Relaxed structures: GaTe

A uniaxial stress strained a sheet of GaTe in its plane, at right angles to a shortest lattice vector. Positive strain is tensile. The atoms and the rest of the lattice relaxed, so that the only stress is the imposed one.

A sheet of GaTe, +1% uniaxial strain in its plane, at right angles to a shortest lattice vector, relaxed in PBEsol (VASP):
12
Lattice="0 4.0973 0 -11.7922 -2.0486 0 0 0 18.4478" pbc="T T F"
Te -6.397 0 6.529
Te -10.03 2.049 7.282
Te -2.77 2.049 7.382
Ga -7.448 2.049 7.877
Ga -4.307 0 8.151
Ga -10.616 0 8.907
Ga -1.176 2.049 9.54
Ga -7.486 2.049 10.297
Ga -4.344 0 10.57
Te -9.022 0 11.065
Te -1.762 0 11.165
Te -5.396 2.049 11.919

A sheet of GaTe, +2% uniaxial strain in its plane, at right angles to a shortest lattice vector, relaxed in PBEsol (VASP):
12
Lattice="0 4.0909 0 -11.909 -2.0454 0 0 0 18.4478" pbc="T T F"
Te -6.459 0 6.547
Te -10.112 2.045 7.298
Te -2.795 2.045 7.369
Ga -7.523 2.045 7.894
Ga -4.338 0 8.137
Ga -10.722 0 8.921
Ga -1.187 2.045 9.527
Ga -7.571 2.045 10.311
Ga -4.386 0 10.554
Te -9.114 0 11.079
Te -1.797 0 11.149
Te -5.45 2.045 11.901

A sheet of GaTe, +4% uniaxial strain in its plane, at right angles to a shortest lattice vector, relaxed in PBEsol (VASP):
12
Lattice="0 4.0765 0 -12.1425 -2.0382 0 0 0 18.4478" pbc="T T F"
Te -6.579 0 6.576
Te -10.277 2.038 7.328
Te -2.852 2.038 7.349
Ga -7.674 2.038 7.914
Ga -4.409 0 8.12
Ga -10.934 0 8.948
Ga -1.209 2.038 9.5
Ga -7.734 2.038 10.328
Ga -4.469 0 10.533
Te -9.291 0 11.099
Te -1.865 0 11.12
Te -5.563 2.038 11.871

A sheet of GaTe, +4% uniaxial strain in its plane, at right angles to a shortest lattice vector, other dimensions held, relaxed in PBEsol (VASP):
12
Lattice="0 4.1042 0 -12.1425 -2.0521 0 0 0 18.4478" pbc="T T F"
Te -6.587 0 6.583
Te -10.283 2.052 7.334
Te -2.863 2.052 7.355
Ga -7.677 2.052 7.912
Ga -4.412 0 8.122
Ga -10.932 0 8.947
Ga -1.21 2.052 9.501
Ga -7.73 2.052 10.326
Ga -4.465 0 10.535
Te -9.28 0 11.092
Te -1.86 0 11.114
Te -5.556 2.052 11.865
